Crystal record: CaTiAs2O8 (P-3)

CaTiAs2O8 was derived from BaTiAs2O8 (P-3) by replacing Ba by Ca.

How was it computed?
PBEsol: plane-wave DFT (GPAW), gave the structure
HSE06: hybrid DFT (VASP), at the PBEsol geometry
r2SCAN: meta-GGA DFT (VASP), relaxed for itself

Computing times, on virtual CPUs of a shared Intel Xeon server
Method | k-points | One run
PBEsol (GPAW) | 6×6×4 | 4.8 min on 2 CPUs
r2SCAN (VASP) | 6×6×4 | not given
HSE06 (VASP) | 3×3×2 | not given
DD-RSH-CAM (VASP) | 3×3×2 | not given
HSE06+BSE (VASP) | 5×5×3 | not given
One run is the wall time to compute the 12-atom cell from scratch, at fixed geometry with those k-points, plus any analysis of its bands, orbitals and charges, which differs between methods. One run of DD-RSH-CAM (VASP) leaves out the run for its permittivity. The time of a method with +BSE in its name includes its semilocal bands and screening, but not the run whose gap it borrows.

The cell's proportions changed by 23% as it relaxed. A machine-learned potential finds that this structure, once disturbed, distorts and gains at least 42 meV per atom. Optical values are for the mean permittivity over polarisations, from direct transitions, broadened by 0.1 eV or more, and lack excitons, local fields and phonons. They have a k-mesh of their own (8×8×6), which can leave them a few per cent off. For HSE06 they come from the transitions of PBEsol, all moved by the difference between the direct gaps, which can jump by a few tenths of an eV where that gap changes its k-point or its bands. The onset of absorption is not the band gap. In tests on known crystals, it was typically 23% too low in PBEsol and 8% too low in r2SCAN, but 9% too high with the hybrid HSE06.

What does the calculation predict?
Band gap (eV): PBEsol gives 2.16, HSE06 gives 3.81, r2SCAN gives 2.60
Formation energy (eV/atom): PBEsol gives −1.994, r2SCAN gives −2.210
Volume per atom (Å³): PBEsol gives 13.48, r2SCAN gives 13.45
Onset of strong absorption (10 per μm), in eV: PBEsol gives 3.28, HSE06 gives 4.76, r2SCAN gives 3.72

In PBEsol the gap is indirect; the valence edge is mainly O p; the conduction edge is mainly Ti d. The hybrid DD-RSH-CAM in the program VASP disagrees on the band gap, giving 5.39 eV. Excitons were added by the Bethe-Salpeter equation (HSE06+BSE, in VASP), on r2SCAN bands moved rigidly to the gap of HSE06. In tests, such excitons' binding energies lay 10 to 90% above those of published calculations. The ions are held still. In a polar crystal their screening weakens the real binding, at times severalfold if it is well under 1 eV. The equation's k-mesh and limited bands can put its refractive index 5% off, or 10% near the absorption edge. HSE06's gap is often 1 to 3 eV too narrow in a wide-gap crystal, and about 1 eV in a thin film, which puts the excitons too low by as much, and an index up to 15% too high. In HSE06+BSE, the lowest direct exciton's binding energy is 0.81 eV and the mean refractive index at 589 nm is 2.11. The binding energy counts from the smallest direct gap, and that exciton is dark or weak.

What is known of its stability?
The machine-learned potential MACE-MPA-0 relaxes the crystal into a higher symmetry, or very nearly so.

Where are the atoms?
data_CaTiAs2O8
_symmetry_space_group_name_H-M 'P-3'
_symmetry_Int_Tables_number 147
_cell_length_a 5.376
_cell_length_b 5.376
_cell_length_c 6.463
_cell_angle_alpha 90
_cell_angle_beta 90
_cell_angle_gamma 120
loop_
_atom_site_label
_atom_site_fract_x
_atom_site_fract_y
_atom_site_fract_z
O1 0.6667 0.3333 0.0378
O2 0.1476 0.3205 0.3109
Ti1 0 0 0.5
As1 0.3333 0.6667 0.2202
Ca1 0 0 0